Relaxed structures: Ga7P5As2

Biaxial strain was applied to Ga7P5As2 in the (10-10) plane. Positive strain is tensile. Indices refer to the conventional cell of the ordered crystal (R3m). On the cubic axes of the simpler crystal in which P and As aren't told apart, (10-10) is of the type {211}. The atoms and the rest of the lattice relaxed, so that the only stress is the imposed one.

Ga7P5As2 (started in R3m), relaxed in revPBE+D3 (SIESTA):
{"group": "Cm", "cell": {"a": 6.829, "b": 3.943, "c": 22.635, "beta": 95.78}, "sites": [["As", "2a", 0.0357, 0.5, 0.6067], ["As", "2a", 0.1789, 0.5, 0.0366], ["Ga", "2a", 0.0723, 0.5, 0.7169], ["Ga", "2a", 0.1424, 0, 0.4274], ["Ga", "2a", 0.2155, 0.5, 0.1468], ["Ga", "2a", 0.2858, 0, 0.8573], ["Ga", "2a", 0.3558, 0.5, 0.5672], ["Ga", "2a", 0.429, 0, 0.2871], ["Ga", "2a", 0.499, 0.5, 0.9971], ["P", "2a", 0.1071, 0, 0.3214], ["P", "2a", 0.2504, 0, 0.7512], ["P", "2a", 0.3205, 0.5, 0.4616], ["P", "2a", 0.3937, 0, 0.1811], ["P", "2a", 0.4638, 0.5, 0.8915]]}

Ga7P5As2 (R3m), -1.5% biaxial strain in the (10-10) plane, relaxed in PBE (VASP):
{"group": "Cm", "cell": {"a": 6.882, "b": 3.882, "c": 22.285, "beta": 95.52}, "sites": [["As", "2a", 0.0364, 0.5, 0.6065], ["As", "2a", 0.1797, 0.5, 0.0364], ["Ga", "2a", 0.0717, 0.5, 0.7171], ["Ga", "2a", 0.1419, 0, 0.4276], ["Ga", "2a", 0.2148, 0.5, 0.1469], ["Ga", "2a", 0.2852, 0, 0.8574], ["Ga", "2a", 0.3549, 0.5, 0.5677], ["Ga", "2a", 0.4282, 0, 0.2872], ["Ga", "2a", 0.4982, 0.5, 0.9976], ["P", "2a", 0.1077, 0, 0.3211], ["P", "2a", 0.2511, 0, 0.7509], ["P", "2a", 0.3213, 0.5, 0.4615], ["P", "2a", 0.3943, 0, 0.1807], ["P", "2a", 0.4647, 0.5, 0.8914]]}

Ga7P5As2 (R3m), -1.5% biaxial strain in the (10-10) plane, relaxed in revPBE+D3 (SIESTA):
{"group": "Cm", "cell": {"a": 6.888, "b": 3.884, "c": 22.288, "beta": 95.47}, "sites": [["As", "2a", 0.0363, 0.5, 0.6065], ["As", "2a", 0.1796, 0.5, 0.0364], ["Ga", "2a", 0.0716, 0.5, 0.7172], ["Ga", "2a", 0.1418, 0, 0.4277], ["Ga", "2a", 0.2149, 0.5, 0.1471], ["Ga", "2a", 0.2851, 0, 0.8575], ["Ga", "2a", 0.3546, 0.5, 0.5675], ["Ga", "2a", 0.4284, 0, 0.2874], ["Ga", "2a", 0.4979, 0.5, 0.9974], ["P", "2a", 0.108, 0, 0.3211], ["P", "2a", 0.2512, 0, 0.7509], ["P", "2a", 0.3214, 0.5, 0.4613], ["P", "2a", 0.3945, 0, 0.1808], ["P", "2a", 0.4647, 0.5, 0.8912]]}

Ga7P5As2 (R3m), +1.5% biaxial strain in the (10-10) plane, relaxed in PBE (VASP):
{"group": "Cm", "cell": {"a": 6.772, "b": 4.0, "c": 22.984, "beta": 96.01}, "sites": [["As", "2a", 0.322, 0, 0.9634], ["As", "2a", 0.4651, 0, 0.3932], ["Ga", "2a", 0.0001, 0, 0.0028], ["Ga", "2a", 0.0706, 0.5, 0.7132], ["Ga", "2a", 0.1432, 0, 0.4327], ["Ga", "2a", 0.2135, 0.5, 0.143], ["Ga", "2a", 0.2841, 0, 0.8535], ["Ga", "2a", 0.3571, 0.5, 0.5729], ["Ga", "2a", 0.4268, 0, 0.2834], ["P", "2a", 0.0366, 0, 0.1081], ["P", "2a", 0.1072, 0.5, 0.8188], ["P", "2a", 0.1801, 0, 0.538], ["P", "2a", 0.2499, 0.5, 0.2486], ["P", "2a", 0.3937, 0.5, 0.6784]]}

Ga7P5As2 (R3m), +1.5% biaxial strain in the (10-10) plane, relaxed in revPBE+D3 (SIESTA):
{"group": "Cm", "cell": {"a": 6.774, "b": 4.002, "c": 22.991, "beta": 96.07}, "sites": [["As", "2a", 0.0347, 0.5, 0.6069], ["As", "2a", 0.1781, 0.5, 0.0368], ["Ga", "2a", 0.0001, 0, 0.997], ["Ga", "2a", 0.073, 0.5, 0.7167], ["Ga", "2a", 0.143, 0, 0.4272], ["Ga", "2a", 0.2164, 0.5, 0.1465], ["Ga", "2a", 0.2864, 0, 0.857], ["Ga", "2a", 0.3566, 0.5, 0.5671], ["Ga", "2a", 0.4297, 0, 0.2869], ["P", "2a", 0.1064, 0, 0.3216], ["P", "2a", 0.2497, 0, 0.7515], ["P", "2a", 0.3197, 0.5, 0.4619], ["P", "2a", 0.3931, 0, 0.1813], ["P", "2a", 0.4631, 0.5, 0.8917]]}

Ga7P5As2 (R3m), +3% biaxial strain in the (10-10) plane, relaxed in PBE (VASP):
{"group": "Cm", "cell": {"a": 6.724, "b": 4.059, "c": 23.332, "beta": 96.22}, "sites": [["As", "2a", 0.0341, 0.5, 0.6069], ["As", "2a", 0.177, 0.5, 0.0367], ["Ga", "2a", 0.0005, 0, 0.997], ["Ga", "2a", 0.0738, 0.5, 0.7165], ["Ga", "2a", 0.1435, 0, 0.427], ["Ga", "2a", 0.2166, 0.5, 0.1463], ["Ga", "2a", 0.2869, 0, 0.8569], ["Ga", "2a", 0.3576, 0.5, 0.5672], ["Ga", "2a", 0.4301, 0, 0.2866], ["P", "2a", 0.1059, 0, 0.3218], ["P", "2a", 0.2495, 0, 0.7516], ["P", "2a", 0.3194, 0.5, 0.4622], ["P", "2a", 0.3924, 0, 0.1814], ["P", "2a", 0.4627, 0.5, 0.892]]}

Ga7P5As2 (R3m), +3% biaxial strain in the (10-10) plane, relaxed in revPBE+D3 (SIESTA):
{"group": "Cm", "cell": {"a": 6.723, "b": 4.061, "c": 23.341, "beta": 96.33}, "sites": [["As", "2a", 0.3226, 0, 0.9632], ["As", "2a", 0.4661, 0, 0.393], ["Ga", "2a", 0.0697, 0.5, 0.7133], ["Ga", "2a", 0.1424, 0, 0.433], ["Ga", "2a", 0.213, 0.5, 0.1431], ["Ga", "2a", 0.283, 0, 0.8537], ["Ga", "2a", 0.3565, 0.5, 0.573], ["Ga", "2a", 0.4264, 0, 0.2836], ["Ga", "2a", 0.4989, 0.5, 0.0032], ["P", "2a", 0.0375, 0, 0.108], ["P", "2a", 0.1075, 0.5, 0.8185], ["P", "2a", 0.1811, 0, 0.5379], ["P", "2a", 0.2509, 0.5, 0.2484], ["P", "2a", 0.3943, 0.5, 0.6781]]}

Ga7P5As2 (R3m), +3% biaxial strain in the (10-10) plane, other dimensions held, relaxed in PBE (VASP):
{"group": "Cm", "cell": {"a": 6.825, "b": 4.059, "c": 23.308, "beta": 95.62}, "sites": [["As", "2a", 0.3227, 0, 0.9635], ["As", "2a", 0.466, 0, 0.3933], ["Ga", "2a", 0.07, 0.5, 0.7133], ["Ga", "2a", 0.1431, 0, 0.4327], ["Ga", "2a", 0.2134, 0.5, 0.143], ["Ga", "2a", 0.2834, 0, 0.8536], ["Ga", "2a", 0.3568, 0.5, 0.5729], ["Ga", "2a", 0.4266, 0, 0.2834], ["Ga", "2a", 0.4998, 0.5, 0.0029], ["P", "2a", 0.037, 0, 0.1081], ["P", "2a", 0.107, 0.5, 0.8187], ["P", "2a", 0.1804, 0, 0.5379], ["P", "2a", 0.2503, 0.5, 0.2485], ["P", "2a", 0.3936, 0.5, 0.6783]]}

Ga7P5As2 (R3m), +3% biaxial strain in the (10-10) plane, other dimensions held, relaxed in revPBE+D3 (SIESTA):
{"group": "Cm", "cell": {"a": 6.831, "b": 4.061, "c": 23.312, "beta": 95.6}, "sites": [["As", "2a", 0.3226, 0, 0.9634], ["As", "2a", 0.4661, 0, 0.3932], ["Ga", "2a", 0.07, 0.5, 0.7132], ["Ga", "2a", 0.143, 0, 0.4328], ["Ga", "2a", 0.2134, 0.5, 0.143], ["Ga", "2a", 0.283, 0, 0.8536], ["Ga", "2a", 0.3569, 0.5, 0.5728], ["Ga", "2a", 0.4264, 0, 0.2835], ["Ga", "2a", 0.4994, 0.5, 0.003], ["P", "2a", 0.0373, 0, 0.1081], ["P", "2a", 0.1069, 0.5, 0.8186], ["P", "2a", 0.1808, 0, 0.538], ["P", "2a", 0.2503, 0.5, 0.2485], ["P", "2a", 0.3939, 0.5, 0.6783]]}
